Crystal record: V3Rh7 (C2/m)

The starting structure is a calculated one from the Alexandria database (agm003291273).

Method
Structure relaxed by r2SCAN in our DFT code. Also run on that structure: the hybrid HSE06 (our DFT code). Relaxed separately: PBEsol (our DFT code) and the machine-learned potential SevenNet-l3i5.

Computing times, on virtual CPUs of a shared AMD EPYC server
Method | k-points | One run
r2SCAN (our DFT code) | 8×8×6 | 78 s on 2 CPUs
r2SCAN (VASP) | 8×8×6 | not given
PBEsol (our DFT code) | 8×8×6 | 90 s on 2 CPUs
r2SCAN+rVV10 (our DFT code) | 8×8×6 | 74 s on 1 CPU
HSE06 (our DFT code) | 8×8×6 | 88 s on 12 CPUs
HSEsol (our DFT code) | 8×8×6 | 1.8 min on 12 CPUs
SevenNet-l3i5 | n/a | under 1 s on 1 CPU
One run is the wall time to compute the 10-atom cell from scratch, at fixed geometry with those k-points, plus any analysis of its bands, orbitals and charges, which differs between methods.

HSE06 tends to make a metal's bands too wide and its moments too large, so a GGA is often nearer to measurement. The density of states is a broadened average over interpolated bands, and can be 20% or more from the value at the Fermi level itself.

Structure
data_V3Rh7
_symmetry_space_group_name_H-M 'C2/m'
_symmetry_Int_Tables_number 12
_cell_length_a 13.715
_cell_length_b 3.784
_cell_length_c 5.331
_cell_angle_alpha 90
_cell_angle_beta 103.03
_cell_angle_gamma 90
loop_
_atom_site_label
_atom_site_fract_x
_atom_site_fract_y
_atom_site_fract_z
V1 0 0 0
V2 0.1942 0 0.6214
Rh1 0 0 0.5
Rh2 0.2038 0 0.1198
Rh3 0.6049 0 0.3157
Rh4 0.4023 0 0.1916

Properties
Property | r2SCAN | HSE06 | PBEsol | SevenNet-l3i5
Formation energy (eV/atom) | −0.404 | n/a | −0.380 | −0.385
Volume per atom (Å³) | 13.48 | n/a | 13.27 | 13.99
Bulk modulus (GPa) | n/a | n/a | 277 | 225
Density of states at E_F (states/eV per atom) | 0.76 | 0.52 | 0.83 | n/a
Shear modulus (GPa) | n/a | n/a | 144 | 62
Debye temperature from elasticity (K) | n/a | n/a | 509 | 340
Highest phonon at Γ (cm⁻¹) | n/a | n/a | 263 | 240

It has no band gap in r2SCAN, and the states at the Fermi level are mainly Rh d and V d. It has none in HSE06 or HSEsol either.

Stability
At 0 K, PBEsol finds no imaginary vibration at the zone centre, though SevenNet-l3i5 finds a vibration that is very soft or unstable.